Y4MnFeZn2C2 (I4/mmm)

This crystal was built from Y2FeZnC (P4/mmm) by replacing 50% of the Fe by Mn in an ordered pattern.

The DFT code relaxed the cell in PBEsol, with the DFT code's soft PAW datasets, plane waves to 420 eV, Gaussian smearing of 0.1 eV. A copy was also relaxed with the hybrid HSE06, the machine-learned potential PET-OMat-S and r2SCAN.

Computing times, on virtual CPUs of a shared Intel Xeon server
Method | k-points | One run
PBEsol | 6×6×6 | 93 s on 1 CPU
r2SCAN | 6×6×6 | 3.1 min on 1 CPU
HSE06 | 6×6×6 | 2.1 min on 12 CPUs
HSEsol | 6×6×6 | 1.9 min on 12 CPUs
PET-OMat-S | n/a | under 1 s on 1 CPU
PBEsol+DMFT (w2dynamics) | 6×6×6 | not given
One run is the wall time to compute the 10-atom cell from scratch, at fixed geometry with those k-points, plus any analysis of its bands, orbitals and charges, which differs between methods. DMFT's k-points and times are for primitive cells, which can have fewer atoms, and one run covers its bands and all the iterations of its loop.

The formation energy's elemental references include diamond-cubic C and antiferromagnetic fcc Mn. HSE06 tends to make a metal's bands too wide and its moments too large, so a GGA is often nearer to measurement. The density of states is a broadened average over interpolated bands, and can be 20% or more from the value at the Fermi level itself. The spins were started parallel, and another order may lie lower.

{"space_group": "I4/mmm (No. 139)", "abc_angstrom": [6.921, 6.921, 7.32], "angles": [90, 90, 90], "sites": [["C", "4e", 0, 0, 0.2509], ["Mn", "2a", 0, 0, 0], ["Fe", "2b", 0, 0, 0.5], ["Zn", "4c", 0, 0.5, 0], ["Y", "8f", 0.25, 0.25, 0.25]]}

Property | PBEsol | HSE06 | PET-OMat-S | r2SCAN
Formation energy (eV/atom) | −0.351 | n/a | −0.368 | n/a
Spin moment per atom (μB) | 0.05 | 0.58 | n/a | 0.19
Volume per atom (Å³) | 17.53 | n/a | 18.19 | n/a
Bulk modulus (GPa) | 102 | n/a | 97 | n/a
Density of states within 0.4 eV of E_F (states/eV per atom) | 0.62 | 0.44 | n/a | 0.47
Shear modulus (GPa) | 65 | n/a | 57 | n/a

It has no band gap in PBEsol. It has none in HSE06 or HSEsol either. Dynamical mean-field theory (PBEsol+DMFT in w2dynamics; U = 6.6 eV and J = 0.82 eV on Fe d; U = 6 eV and J = 0.76 eV on Mn d) describes the paramagnet at 600 K. Such results depend on U and J. The paramagnet is a metal whose quasiparticles are damped, so its mass enhancement is rough. It has a mass enhancement of 1.5 and unscreened d moments of up to 1.1 μB.

At 0 K, PBEsol finds it unstable, with imaginary vibration at the zone centre (down to 42i cm⁻¹), though HSE06 finds no imaginary vibration at the zone centre.